Relaxed structures: Y2GaSn2As

In Y2GaSn2As, every Sn atom was replaced by Cd, In or Pb. Each began in the structure of Y2GaSn2As, and the atoms and the lattice relaxed within its symmetry.

Y2GaPb2As (Amm2), held on the lattice of Y2GaSn2As, relaxed in PBE (VASP):
{"group": "Amm2", "cell": {"a": 6.167, "b": 4.415, "c": 10.666}, "sites": [["As", "2b", 0.5, 0, 0.6548], ["Ga", "2a", 0, 0, 0.3574], ["Pb", "4c", 0.2453, 0, 0.9948], ["Y", "2a", 0, 0, 0.6733], ["Y", "2b", 0.5, 0, 0.325]]}
